Relaxed structures: SrPbCuO2F2

In SrPbCuO2F2, every Pb atom was replaced by Ca or Ba. Each began in the structure of SrPbCuO2F2, and the atoms and the lattice relaxed within its symmetry.

SrPbCuO2F2 (Cmcm), relaxed in r2SCAN+rVV10:
{"group": "Cmcm", "cell": {"a": 5.598, "b": 13.028, "c": 5.583}, "sites": [["Cu", "4c", 0, 0.2501, 0.75], ["F", "8e", 0.2419, 0.5, 0], ["O", "8d", 0.25, 0.25, 0], ["Pb", "4c", 0, 0.12, 0.25], ["Sr", "4c", 0, 0.3868, 0.25]]}

SrPbCuO2F2 (Cmcm), relaxed in HSE06:
{"group": "Cmcm", "cell": {"a": 5.642, "b": 13.102, "c": 5.626}, "sites": [["Cu", "4c", 0, 0.2501, 0.75], ["F", "8e", 0.2416, 0.5, 0], ["O", "8d", 0.25, 0.25, 0], ["Pb", "4c", 0, 0.1224, 0.25], ["Sr", "4c", 0, 0.3884, 0.25]]}

SrCaCuO2F2 (Cmcm), relaxed in PBEsol:
{"group": "Cmcm", "cell": {"a": 5.502, "b": 12.237, "c": 5.477}, "sites": [["Ca", "4c", 0, 0.1155, 0.25], ["Cu", "4c", 0, 0.2497, 0.75], ["F", "8e", 0.2352, 0, 0], ["O", "8d", 0.25, 0.25, 0], ["Sr", "4c", 0, 0.3862, 0.25]]}

SrCaCuO2F2 (Cmcm), relaxed in r2SCAN+rVV10:
{"group": "Cmcm", "cell": {"a": 5.514, "b": 12.214, "c": 5.487}, "sites": [["Ca", "4c", 0, 0.116, 0.25], ["Cu", "4c", 0, 0.2497, 0.75], ["F", "8e", 0.2344, 0, 0], ["O", "8d", 0.25, 0.25, 0], ["Sr", "4c", 0, 0.3864, 0.25]]}

SrCaCuO2F2 (Cmcm), relaxed in HSE06:
{"group": "Cmcm", "cell": {"a": 5.547, "b": 12.314, "c": 5.521}, "sites": [["Ca", "4c", 0, 0.116, 0.25], ["Cu", "4c", 0, 0.2496, 0.75], ["F", "8e", 0.2357, 0, 0], ["O", "8d", 0.25, 0.25, 0], ["Sr", "4c", 0, 0.3854, 0.25]]}

BaSrCuO2F2 (Cmcm), relaxed in PBEsol (doubtful: two programs disagree under PBEsol):
{"group": "Cmcm", "cell": {"a": 5.671, "b": 13.37, "c": 5.636}, "sites": [["Ba", "4c", 0, 0.1145, 0.25], ["Cu", "4c", 0, 0.2502, 0.75], ["F", "8e", 0.2322, 0.5, 0], ["O", "8d", 0.25, 0.25, 0], ["Sr", "4c", 0, 0.3834, 0.25]]}

BaSrCuO2F2 (Cmcm), relaxed in r2SCAN+rVV10:
{"group": "Cmcm", "cell": {"a": 5.691, "b": 13.393, "c": 5.65}, "sites": [["Ba", "4c", 0, 0.1142, 0.25], ["Cu", "4c", 0, 0.2503, 0.75], ["F", "8e", 0.2308, 0.5, 0], ["O", "8d", 0.25, 0.25, 0], ["Sr", "4c", 0, 0.3827, 0.25]]}

BaSrCuO2F2 (Cmcm), relaxed in HSE06:
{"group": "Cmcm", "cell": {"a": 5.732, "b": 13.429, "c": 5.693}, "sites": [["Ba", "4c", 0, 0.1153, 0.25], ["Cu", "4c", 0, 0.2503, 0.75], ["F", "8e", 0.2325, 0.5, 0], ["O", "8d", 0.25, 0.25, 0], ["Sr", "4c", 0, 0.383, 0.25]]}

SrCaCuO2F2 (Cmcm), held on the lattice of SrPbCuO2F2, relaxed in r2SCAN:
{"group": "Cmcm", "cell": {"a": 5.618, "b": 13.104, "c": 5.604}, "sites": [["Ca", "4c", 0, 0.1141, 0.25], ["Cu", "4c", 0, 0.2498, 0.75], ["F", "8e", 0.2374, 0, 0], ["O", "8d", 0.25, 0.25, 0], ["Sr", "4c", 0, 0.3837, 0.25]]}

SrCaCuO2F2 (Cmcm), held on the lattice of SrPbCuO2F2, relaxed in PBEsol:
{"group": "Cmcm", "cell": {"a": 5.588, "b": 13.045, "c": 5.576}, "sites": [["Ca", "4c", 0, 0.1134, 0.25], ["Cu", "4c", 0, 0.2498, 0.75], ["F", "8e", 0.2378, 0, 0], ["O", "8d", 0.25, 0.25, 0], ["Sr", "4c", 0, 0.3836, 0.25]]}

SrCaCuO2F2 (Cmcm), held on the lattice of SrPbCuO2F2, relaxed in r2SCAN+rVV10:
{"group": "Cmcm", "cell": {"a": 5.598, "b": 13.028, "c": 5.583}, "sites": [["Ca", "4c", 0, 0.1145, 0.25], ["Cu", "4c", 0, 0.2498, 0.75], ["F", "8e", 0.2372, 0, 0], ["O", "8d", 0.25, 0.25, 0], ["Sr", "4c", 0, 0.3841, 0.25]]}

SrCaCuO2F2 (Cmcm), held on the lattice of SrPbCuO2F2, relaxed in HSE06:
{"group": "Cmcm", "cell": {"a": 5.642, "b": 13.103, "c": 5.626}, "sites": [["Ca", "4c", 0, 0.1143, 0.25], ["Cu", "4c", 0, 0.2498, 0.75], ["F", "8e", 0.238, 0, 0], ["O", "8d", 0.25, 0.25, 0], ["Sr", "4c", 0, 0.3827, 0.25]]}
